Relaxed structures: SnGe6Si

Hydrostatic pressure was applied to SnGe6Si. The atoms and the lattice relaxed at each pressure.

SnGe6Si (P3m1), relaxed in N12 (VASP):
{"group": "P3m1", "cell": {"a": 4.057, "c": 13.327}, "sites": [["Ge", "1a", 0, 0, 0.0832], ["Ge", "1a", 0, 0, 0.4104], ["Ge", "1a", 0, 0, 0.595], ["Ge", "1a", 0, 0, 0.9003], ["Ge", "1c", "2/3", "1/3", 0.6543], ["Ge", "1c", "2/3", "1/3", 0.8404], ["Si", "1b", "1/3", "2/3", 0.3553], ["Sn", "1b", "1/3", "2/3", 0.161]]}

SnGe6Si (P3m1), relaxed in revTPSS (VASP):
{"group": "P3m1", "cell": {"a": 4.081, "c": 13.412}, "sites": [["Ge", "1a", 0, 0, 0.0828], ["Ge", "1a", 0, 0, 0.4111], ["Ge", "1a", 0, 0, 0.5954], ["Ge", "1a", 0, 0, 0.9], ["Ge", "1c", "2/3", "1/3", 0.6546], ["Ge", "1c", "2/3", "1/3", 0.8404], ["Si", "1b", "1/3", "2/3", 0.3555], ["Sn", "1b", "1/3", "2/3", 0.1603]]}

SnGe6Si (P3m1), relaxed in LDA (CP2K):
{"group": "P3m1", "cell": {"a": 4.005, "c": 13.136}, "sites": [["Ge", "1a", 0, 0, 0.0833], ["Ge", "1a", 0, 0, 0.4112], ["Ge", "1a", 0, 0, 0.5955], ["Ge", "1a", 0, 0, 0.9004], ["Ge", "1c", "2/3", "1/3", 0.6549], ["Ge", "1c", "2/3", "1/3", 0.8409], ["Si", "1b", "1/3", "2/3", 0.3546], ["Sn", "1b", "1/3", "2/3", 0.1591]]}

SnGe6Si (P3m1), at 0.5 GPa, relaxed in r2SCAN (our DFT code):
{"group": "P3m1", "cell": {"a": 4.055, "c": 13.322}, "sites": [["Ge", "1a", 0, 0, 0.0827], ["Ge", "1a", 0, 0, 0.4113], ["Ge", "1a", 0, 0, 0.5954], ["Ge", "1a", 0, 0, 0.9002], ["Ge", "1c", "2/3", "1/3", 0.6549], ["Ge", "1c", "2/3", "1/3", 0.8406], ["Si", "1b", "1/3", "2/3", 0.3552], ["Sn", "1b", "1/3", "2/3", 0.1597]]}

SnGe6Si (P3m1), at 0.5 GPa, relaxed in PBEsol (our DFT code):
{"group": "P3m1", "cell": {"a": 4.051, "c": 13.313}, "sites": [["Ge", "1a", 0, 0, 0.0825], ["Ge", "1a", 0, 0, 0.4112], ["Ge", "1a", 0, 0, 0.5955], ["Ge", "1a", 0, 0, 0.8999], ["Ge", "1c", "2/3", "1/3", 0.6546], ["Ge", "1c", "2/3", "1/3", 0.8404], ["Si", "1b", "1/3", "2/3", 0.3556], ["Sn", "1b", "1/3", "2/3", 0.1604]]}

SnGe6Si (P3m1), at 0.5 GPa, relaxed in N12 (VASP):
{"group": "P3m1", "cell": {"a": 4.046, "c": 13.295}, "sites": [["Ge", "1a", 0, 0, 0.0831], ["Ge", "1a", 0, 0, 0.4104], ["Ge", "1a", 0, 0, 0.595], ["Ge", "1a", 0, 0, 0.9003], ["Ge", "1c", "2/3", "1/3", 0.6543], ["Ge", "1c", "2/3", "1/3", 0.8403], ["Si", "1b", "1/3", "2/3", 0.3554], ["Sn", "1b", "1/3", "2/3", 0.1611]]}

SnGe6Si (P3m1), at 1 GPa, relaxed in r2SCAN (our DFT code):
{"group": "P3m1", "cell": {"a": 4.046, "c": 13.292}, "sites": [["Ge", "1a", 0, 0, 0.0826], ["Ge", "1a", 0, 0, 0.4113], ["Ge", "1a", 0, 0, 0.5954], ["Ge", "1a", 0, 0, 0.9001], ["Ge", "1c", "2/3", "1/3", 0.6549], ["Ge", "1c", "2/3", "1/3", 0.8405], ["Si", "1b", "1/3", "2/3", 0.3553], ["Sn", "1b", "1/3", "2/3", 0.1599]]}

SnGe6Si (P3m1), at 1 GPa, relaxed in PBEsol (our DFT code):
{"group": "P3m1", "cell": {"a": 4.041, "c": 13.282}, "sites": [["Ge", "1a", 0, 0, 0.0825], ["Ge", "1a", 0, 0, 0.4112], ["Ge", "1a", 0, 0, 0.5955], ["Ge", "1a", 0, 0, 0.8998], ["Ge", "1c", "2/3", "1/3", 0.6546], ["Ge", "1c", "2/3", "1/3", 0.8403], ["Si", "1b", "1/3", "2/3", 0.3556], ["Sn", "1b", "1/3", "2/3", 0.1605]]}

SnGe6Si (P3m1), at 1 GPa, relaxed in N12 (VASP):
{"group": "P3m1", "cell": {"a": 4.036, "c": 13.264}, "sites": [["Ge", "1a", 0, 0, 0.0831], ["Ge", "1a", 0, 0, 0.4104], ["Ge", "1a", 0, 0, 0.595], ["Ge", "1a", 0, 0, 0.9002], ["Ge", "1c", "2/3", "1/3", 0.6543], ["Ge", "1c", "2/3", "1/3", 0.8403], ["Si", "1b", "1/3", "2/3", 0.3555], ["Sn", "1b", "1/3", "2/3", 0.1612]]}

SnGe6Si (P3m1), at 1.5 GPa, relaxed in r2SCAN (our DFT code):
{"group": "P3m1", "cell": {"a": 4.036, "c": 13.264}, "sites": [["Ge", "1a", 0, 0, 0.0825], ["Ge", "1a", 0, 0, 0.4113], ["Ge", "1a", 0, 0, 0.5955], ["Ge", "1a", 0, 0, 0.9001], ["Ge", "1c", "2/3", "1/3", 0.6549], ["Ge", "1c", "2/3", "1/3", 0.8405], ["Si", "1b", "1/3", "2/3", 0.3554], ["Sn", "1b", "1/3", "2/3", 0.16]]}

SnGe6Si (P3m1), at 1.5 GPa, relaxed in PBEsol (our DFT code):
{"group": "P3m1", "cell": {"a": 4.032, "c": 13.253}, "sites": [["Ge", "1a", 0, 0, 0.0824], ["Ge", "1a", 0, 0, 0.4112], ["Ge", "1a", 0, 0, 0.5955], ["Ge", "1a", 0, 0, 0.8998], ["Ge", "1c", "2/3", "1/3", 0.6545], ["Ge", "1c", "2/3", "1/3", 0.8403], ["Si", "1b", "1/3", "2/3", 0.3557], ["Sn", "1b", "1/3", "2/3", 0.1607]]}

SnGe6Si (P3m1), at 1.5 GPa, relaxed in N12 (VASP):
{"group": "P3m1", "cell": {"a": 4.026, "c": 13.233}, "sites": [["Ge", "1a", 0, 0, 0.0829], ["Ge", "1a", 0, 0, 0.4105], ["Ge", "1a", 0, 0, 0.595], ["Ge", "1a", 0, 0, 0.9], ["Ge", "1c", "2/3", "1/3", 0.6544], ["Ge", "1c", "2/3", "1/3", 0.8404], ["Si", "1b", "1/3", "2/3", 0.3556], ["Sn", "1b", "1/3", "2/3", 0.1613]]}

SnGe6Si (P3m1), at 1.5 GPa, relaxed in LDA (CP2K):
{"group": "P3m1", "cell": {"a": 3.977, "c": 13.049}, "sites": [["Ge", "1a", 0, 0, 0.0831], ["Ge", "1a", 0, 0, 0.4113], ["Ge", "1a", 0, 0, 0.5955], ["Ge", "1a", 0, 0, 0.9003], ["Ge", "1c", "2/3", "1/3", 0.6549], ["Ge", "1c", "2/3", "1/3", 0.8408], ["Si", "1b", "1/3", "2/3", 0.3548], ["Sn", "1b", "1/3", "2/3", 0.1593]]}
